Relaxed structures: CsB3H8

One point defect at a time was put into CsB3H8: H vacancy (site 1 of 3); H vacancy (site 2 of 3); Cs vacancy. The perfect cell has 72 atoms. Its lattice was held, and the atoms relaxed.

A neutral H vacancy (site 1 of 3) in CsB3H8 (Cmcm), 72-atom cell, spin-polarized, relaxed in HSE06:
71
Lattice="0 -8.7164 0 8.9574 0 0 0 -4.3582 11.2701" pbc="T T T"
Cs 2.239 -7.161 0.015
H 5.303 -5.618 0.049
H 8.133 -5.618 0.049
B 6.718 -5.245 0.047
B 2.239 -3.432 0.032
H 0.824 -3.058 0.033
H 3.655 -3.058 0.033
B 1.34 -1.908 0.024
B 3.138 -1.908 0.024
Cs 6.718 -1.546 0.034
B 5.819 -6.768 0.062
B 7.618 -6.768 0.062
H 2.239 -4.085 1.044
H 0.923 -1.408 1.043
H 3.555 -1.408 1.043
H 5.4 -7.251 1.088
H 8.036 -7.251 1.088
H 6.718 -4.579 1.051
H 6.718 -8.946 2.782
H 0.919 -5.642 2.845
H 3.559 -5.642 2.845
H 5.402 -2.901 2.765
H 8.034 -2.901 2.765
H 1.207 -7.758 3.087
H 3.272 -7.758 3.087
Cs 2.239 -2.654 3.747
H 5.304 -9.979 3.794
H 8.132 -9.979 3.794
B 6.718 -9.607 3.789
B 2.239 -7.742 3.756
B 1.37 -6.199 3.819
B 3.108 -6.199 3.819
Cs 6.718 -5.912 3.781
B 5.819 -2.414 3.789
B 7.617 -2.414 3.789
H 2.239 -8.432 4.735
H 6.718 -8.951 4.799
H 0.679 -6.18 4.804
H 3.8 -6.18 4.804
H 5.401 -2.911 4.808
H 8.035 -2.911 4.808
H 0.923 -10.133 6.523
H 3.556 -10.133 6.523
H 6.718 -4.607 6.544
H 2.239 -4.092 6.486
H 5.406 -7.282 6.564
H 8.03 -7.282 6.564
B 1.34 -10.644 7.535
B 3.139 -10.644 7.535
Cs 6.718 -10.263 7.542
Cs 2.239 -7.161 7.503
B 2.239 -3.451 7.508
H 0.824 -3.078 7.512
H 3.655 -3.078 7.512
B 5.819 -6.777 7.58
B 7.617 -6.777 7.58
H 5.302 -5.626 7.564
H 8.134 -5.626 7.564
B 6.718 -5.253 7.561
H 2.239 -4.125 8.507
H 0.923 -10.171 8.566
H 3.556 -10.171 8.566
H 5.402 -7.257 8.607
H 8.034 -7.257 8.607
H 6.718 -4.582 8.562
H 5.404 -11.629 10.315
H 8.033 -11.629 10.315
H 6.718 -8.954 10.303
H 2.239 -8.452 10.295
H 0.924 -5.78 10.27
H 3.555 -5.78 10.27

A neutral H vacancy (site 1 of 3) in CsB3H8 (Cmcm), 72-atom cell, spin-polarized, relaxed in PBEsol:
71
Lattice="0 -8.47 0 8.736 0 0 0 -4.235 10.8243" pbc="T T T"
Cs 2.184 -6.989 0.017
H 5.135 -5.418 0.045
H 7.969 -5.418 0.045
B 6.552 -5.053 0.043
B 2.184 -3.389 0.029
H 0.767 -3.023 0.028
H 3.601 -3.023 0.028
B 1.292 -1.863 0.021
B 3.075 -1.863 0.021
Cs 6.552 -1.48 0.033
B 5.66 -6.578 0.057
B 7.444 -6.578 0.057
H 2.184 -4.057 1.045
H 0.864 -1.365 1.049
H 3.504 -1.365 1.049
H 5.23 -7.06 1.092
H 7.874 -7.06 1.092
H 6.552 -4.374 1.051
H 6.552 -8.611 2.625
H 5.232 -2.827 2.605
H 7.872 -2.827 2.605
H 0.876 -5.481 2.675
H 3.492 -5.481 2.675
H 1.112 -7.503 2.98
H 3.256 -7.503 2.98
H 5.135 -9.648 3.639
H 7.969 -9.648 3.639
B 6.552 -9.284 3.637
B 2.184 -7.577 3.629
Cs 6.552 -5.712 3.631
Cs 2.184 -2.642 3.601
B 5.66 -2.338 3.636
B 7.444 -2.338 3.636
B 1.309 -6.063 3.657
B 3.059 -6.063 3.657
H 2.184 -8.304 4.59
H 6.552 -8.614 4.652
H 0.614 -6.009 4.651
H 3.754 -6.009 4.651
H 5.231 -2.832 4.665
H 7.873 -2.832 4.665
H 0.863 -9.84 6.218
H 3.505 -9.84 6.218
H 6.552 -4.394 6.242
H 2.184 -4.06 6.19
H 5.237 -7.081 6.256
H 7.867 -7.081 6.256
B 1.292 -10.348 7.239
B 3.076 -10.348 7.239
Cs 6.552 -9.945 7.24
Cs 2.184 -6.98 7.209
B 2.184 -3.403 7.214
H 0.767 -3.038 7.218
H 3.601 -3.038 7.218
B 5.66 -6.578 7.281
B 7.443 -6.578 7.281
H 5.134 -5.419 7.267
H 7.97 -5.419 7.267
B 6.552 -5.054 7.263
H 2.184 -4.087 8.22
H 0.863 -9.875 8.278
H 3.505 -9.875 8.278
H 5.231 -7.058 8.316
H 7.873 -7.058 8.316
H 6.552 -4.37 8.269
H 6.552 -8.626 9.849
H 2.184 -8.297 9.841
H 0.864 -5.614 9.813
H 3.504 -5.614 9.813
H 5.234 -11.314 9.855
H 7.87 -11.314 9.855

A neutral H vacancy (site 1 of 3) in CsB3H8 (Cmcm), 72-atom cell, spin-polarized, relaxed in r2SCAN:
71
Lattice="0 -8.6033 0 8.837 0 0 0 -4.3017 11.0457" pbc="T T T"
Cs 2.209 -7.055 0.016
H 5.202 -5.547 0.049
H 8.053 -5.547 0.049
B 2.209 -3.393 0.026
H 0.784 -3.013 0.025
H 3.635 -3.013 0.025
B 1.308 -1.866 0.027
B 3.111 -1.866 0.027
Cs 6.628 -1.533 0.034
B 5.726 -6.693 0.062
B 7.53 -6.693 0.062
B 6.628 -5.168 0.05
H 2.209 -4.046 1.035
H 0.897 -1.367 1.048
H 3.521 -1.367 1.048
H 5.314 -7.181 1.088
H 7.941 -7.181 1.088
H 6.628 -4.503 1.052
H 6.628 -8.822 2.715
H 5.316 -2.894 2.69
H 7.94 -2.894 2.69
H 0.887 -5.529 2.782
H 3.532 -5.529 2.782
H 1.179 -7.677 2.997
H 3.239 -7.677 2.997
H 5.205 -9.857 3.721
H 8.051 -9.857 3.721
B 6.628 -9.479 3.722
B 2.209 -7.647 3.667
B 1.34 -6.096 3.747
B 3.078 -6.096 3.747
Cs 6.628 -5.848 3.708
Cs 2.209 -2.61 3.668
B 5.727 -2.401 3.713
B 7.529 -2.401 3.713
H 2.209 -8.336 4.645
H 6.628 -8.82 4.728
H 0.658 -6.084 4.737
H 3.76 -6.084 4.737
H 5.314 -2.903 4.731
H 7.941 -2.903 4.731
H 2.209 -4.05 6.335
H 0.898 -9.971 6.369
H 3.521 -9.971 6.369
H 5.322 -7.217 6.414
H 7.933 -7.217 6.414
H 6.628 -4.536 6.396
B 1.307 -10.489 7.381
B 3.111 -10.489 7.381
Cs 6.628 -10.14 7.396
Cs 2.209 -7.06 7.353
B 5.726 -6.705 7.43
B 7.529 -6.705 7.43
H 5.201 -5.559 7.415
H 8.055 -5.559 7.415
B 6.628 -5.18 7.412
B 2.209 -3.411 7.355
H 0.784 -3.032 7.359
H 3.635 -3.032 7.359
H 0.897 -10.009 8.41
H 3.521 -10.009 8.41
H 6.628 -4.509 8.41
H 2.209 -4.084 8.353
H 5.316 -7.193 8.455
H 7.94 -7.193 8.455
H 5.318 -11.506 10.092
H 7.938 -11.506 10.092
H 6.628 -8.822 10.083
H 2.209 -8.353 10.066
H 0.899 -5.668 10.052
H 3.52 -5.668 10.052

A neutral H vacancy (site 2 of 3) in CsB3H8 (Cmcm), 72-atom cell, spin-polarized, relaxed in HSE06:
71
Lattice="0 -8.7164 0 8.9574 0 0 0 -4.3582 11.2701" pbc="T T T"
H 5.29 -5.651 0.005
B 2.231 -3.487 0.011
H 0.815 -3.112 0.02
B 1.334 -1.963 0
Cs 6.709 -1.576 0.005
H 5.405 -7.296 1.023
H 8.035 -7.295 1.001
H 6.715 -4.621 1.006
H 2.24 -4.138 1.024
H 0.927 -1.455 1.017
H 3.559 -1.47 1.015
H 6.689 -8.991 2.749
H 2.191 -8.415 2.734
H 0.892 -5.921 2.733
H 3.666 -5.822 2.733
H 5.401 -2.965 2.736
H 8.033 -2.931 2.737
H 5.286 -10.038 3.755
H 8.117 -10.002 3.758
B 6.695 -9.648 3.758
B 2.35 -7.795 3.754
H 3.651 -7.527 3.758
B 1.436 -6.256 3.757
B 3.229 -6.274 3.761
Cs 6.823 -5.95 3.757
Cs 2.232 -2.729 3.758
B 5.811 -2.467 3.757
B 7.612 -2.442 3.758
H 6.688 -8.99 4.766
H 2.195 -8.414 4.775
H 0.891 -5.928 4.785
H 3.67 -5.818 4.787
H 5.4 -2.962 4.778
H 8.032 -2.929 4.78
H 0.925 -10.174 6.495
H 3.558 -10.188 6.501
H 5.403 -7.295 6.489
H 8.034 -7.297 6.512
H 6.711 -4.622 6.51
H 2.236 -4.14 6.493
B 1.336 -10.68 7.512
B 3.137 -10.682 7.519
Cs 6.711 -10.292 7.508
Cs 2.223 -7.193 7.525
B 5.808 -6.8 7.514
B 7.61 -6.801 7.528
H 5.289 -5.651 7.51
H 8.124 -5.65 7.528
B 6.705 -5.278 7.519
B 2.233 -3.488 7.506
H 0.817 -3.113 7.496
H 3.65 -3.117 7.52
H 0.918 -10.196 8.536
H 3.549 -10.194 8.543
H 5.387 -7.294 8.532
H 6.696 -4.619 8.527
H 2.225 -4.15 8.511
H 8.017 -7.29 8.554
H 8.016 -11.65 10.229
H 0.913 -5.84 10.246
H 3.544 -5.833 10.242
H 5.385 -11.651 10.25
H 6.695 -8.978 10.259
H 2.218 -8.509 10.276
Cs 2.222 -11.549 11.261
B 5.808 -11.158 11.268
B 7.61 -11.158 11.254
H 8.125 -10.008 11.253
B 6.706 -9.636 11.267
H 3.648 -7.474 11.266
B 3.135 -6.323 11.268

A neutral H vacancy (site 2 of 3) in CsB3H8 (Cmcm), 72-atom cell, spin-polarized, relaxed in r2SCAN:
71
Lattice="0 -8.6033 0 8.837 0 0 0 -4.3017 11.0457" pbc="T T T"
B 5.718 -6.731 0.003
H 5.19 -5.586 0.012
B 6.611 -5.2 0
B 2.198 -3.454 0.015
H 0.775 -3.071 0.024
H 3.622 -3.081 0.002
B 1.301 -1.925 0.004
Cs 6.619 -1.56 0.002
H 5.316 -7.234 1.025
H 7.943 -7.216 1.01
H 6.616 -4.545 1.008
H 2.202 -4.104 1.027
H 0.896 -1.413 1.02
H 3.523 -1.429 1.014
H 6.59 -8.849 2.676
H 2.143 -8.318 2.664
H 0.879 -5.807 2.655
H 3.648 -5.738 2.658
H 5.316 -2.946 2.662
H 7.945 -2.904 2.662
H 5.185 -9.906 3.68
H 8.028 -9.862 3.684
B 6.599 -9.507 3.682
B 2.308 -7.702 3.683
H 3.616 -7.448 3.688
B 3.206 -6.19 3.685
B 1.414 -6.15 3.681
Cs 6.738 -5.877 3.681
Cs 2.205 -2.698 3.682
B 5.722 -2.444 3.682
B 7.524 -2.415 3.683
H 6.587 -8.849 4.689
H 2.135 -8.319 4.7
H 0.879 -5.801 4.705
H 3.643 -5.734 4.711
H 5.315 -2.944 4.703
H 7.943 -2.906 4.703
H 0.897 -10.021 6.346
H 5.318 -7.235 6.34
H 2.218 -4.103 6.337
H 3.524 -10.024 6.353
H 7.945 -7.217 6.355
H 6.617 -4.546 6.356
B 2.209 -3.454 7.349
H 0.785 -3.078 7.339
B 1.304 -10.532 7.361
B 3.107 -10.529 7.368
Cs 6.622 -10.164 7.362
Cs 2.197 -7.097 7.378
B 5.719 -6.732 7.362
B 7.522 -6.722 7.373
H 5.191 -5.586 7.351
H 8.039 -5.572 7.379
B 6.612 -5.2 7.364
H 3.631 -3.073 7.364
H 0.885 -10.051 8.386
H 3.513 -10.038 8.394
H 5.303 -7.225 8.382
H 7.929 -7.218 8.396
H 6.599 -4.542 8.37
H 2.202 -4.118 8.351
H 5.302 -11.528 10.029
H 7.928 -11.52 10.015
H 6.598 -8.844 10.04
H 0.886 -5.741 10.025
H 3.513 -5.743 10.019
H 2.187 -8.419 10.058
Cs 2.195 -11.399 11.032
B 7.521 -11.024 11.037
H 8.037 -9.873 11.031
B 3.104 -6.232 11.044

A neutral Cs vacancy in CsB3H8 (Cmcm), 72-atom cell, spin-polarized, relaxed in HSE06:
{"group": "Amm2", "cell": {"a": 8.957, "b": 22.54, "c": 8.716}, "sites": [["B", "2a", 0, 0, 0.804], ["B", "2b", 0.5, 0, 0.9116], ["B", "4c", 0.1079, 0, 0.6053], ["B", "4c", 0.3992, 0, 0.0858], ["B", "4d", 0, 0.1599, 0.2266], ["B", "4e", 0.5, 0.1668, 0.4227], ["B", "8f", 0.1002, 0.1703, 0.053], ["B", "8f", 0.3995, 0.1616, 0.5969], ["Cs", "2b", 0.5, 0, 0.4653], ["Cs", "4d", 0, 0.1782, 0.6679], ["Cs", "4e", 0.5, 0.1621, 0.9992], ["H", "4c", 0.1375, 0, 0.7509], ["H", "4c", 0.3408, 0, 0.9543], ["H", "4d", 0, 0.0456, 0.8729], ["H", "4d", 0, 0.1119, 0.2863], ["H", "4d", 0, 0.2013, 0.3147], ["H", "4e", 0.5, 0.0446, 0.8353], ["H", "4e", 0.5, 0.1239, 0.3403], ["H", "4e", 0.5, 0.2132, 0.3543], ["H", "8f", 0.1415, 0.0466, 0.5521], ["H", "8f", 0.1465, 0.1293, 0.9782], ["H", "8f", 0.1486, 0.2185, 0.0167], ["H", "8f", 0.1574, 0.161, 0.1829], ["H", "8f", 0.3418, 0.1662, 0.4654], ["H", "8f", 0.3528, 0.1146, 0.6436], ["H", "8f", 0.3528, 0.0452, 0.1427], ["H", "8f", 0.3539, 0.205, 0.6631]]}

A neutral Cs vacancy in CsB3H8 (Cmcm), 72-atom cell, spin-polarized, relaxed in PBEsol:
{"group": "Amm2", "cell": {"a": 8.736, "b": 21.649, "c": 8.47}, "sites": [["B", "2a", 0, 0, 0.242], ["B", "2b", 0.5, 0, 0.1114], ["B", "4c", 0.1013, 0, 0.4219], ["B", "4c", 0.3962, 0, 0.9258], ["B", "4d", 0, 0.1676, 0.7547], ["B", "4e", 0.5, 0.1659, 0.5737], ["B", "8f", 0.1017, 0.1667, 0.9347], ["B", "8f", 0.3987, 0.1704, 0.3932], ["Cs", "2a", 0, 0, 0.8199], ["Cs", "4d", 0, 0.1647, 0.3337], ["Cs", "4e", 0.5, 0.1653, 0.9984], ["H", "4c", 0.1624, 0, 0.2854], ["H", "4c", 0.3465, 0, 0.0708], ["H", "4d", 0, 0.0468, 0.1627], ["H", "4d", 0, 0.1211, 0.6745], ["H", "4d", 0, 0.2147, 0.6766], ["H", "4e", 0.5, 0.0469, 0.1896], ["H", "4e", 0.5, 0.1174, 0.6451], ["H", "4e", 0.5, 0.2119, 0.6565], ["H", "8f", 0.1506, 0.1188, 0.992], ["H", "8f", 0.1509, 0.2137, 0.9954], ["H", "8f", 0.1525, 0.047, 0.4819], ["H", "8f", 0.1623, 0.1675, 0.7981], ["H", "8f", 0.3384, 0.1659, 0.5293], ["H", "8f", 0.3483, 0.2192, 0.3417], ["H", "8f", 0.3496, 0.0478, 0.8692], ["H", "8f", 0.3497, 0.1246, 0.3258]]}

A neutral Cs vacancy in CsB3H8 (Cmcm), 72-atom cell, spin-polarized, relaxed in r2SCAN:
{"group": "Amm2", "cell": {"a": 8.837, "b": 22.091, "c": 8.603}, "sites": [["B", "2a", 0, 0, 0.8021], ["B", "2b", 0.5, 0, 0.9077], ["B", "4c", 0.1094, 0, 0.6], ["B", "4c", 0.3974, 0, 0.0848], ["B", "4d", 0, 0.1613, 0.2307], ["B", "4e", 0.5, 0.1667, 0.4216], ["B", "8f", 0.1019, 0.1701, 0.0538], ["B", "8f", 0.398, 0.1629, 0.5987], ["Cs", "2b", 0.5, 0, 0.4726], ["Cs", "4d", 0, 0.1749, 0.6663], ["Cs", "4e", 0.5, 0.1636, 0.0003], ["H", "4c", 0.1398, 0, 0.7475], ["H", "4c", 0.3381, 0, 0.9513], ["H", "4d", 0, 0.0465, 0.8716], ["H", "4d", 0, 0.1127, 0.2935], ["H", "4d", 0, 0.2042, 0.3175], ["H", "4e", 0.5, 0.0455, 0.8307], ["H", "4e", 0.5, 0.1225, 0.3403], ["H", "4e", 0.5, 0.2135, 0.3502], ["H", "8f", 0.1437, 0.0475, 0.5459], ["H", "8f", 0.1484, 0.1273, 0.9813], ["H", "8f", 0.1498, 0.2188, 0.0123], ["H", "8f", 0.1606, 0.1625, 0.1859], ["H", "8f", 0.3387, 0.1664, 0.4656], ["H", "8f", 0.351, 0.0462, 0.1426], ["H", "8f", 0.3513, 0.1154, 0.6495], ["H", "8f", 0.3523, 0.2076, 0.6638]]}
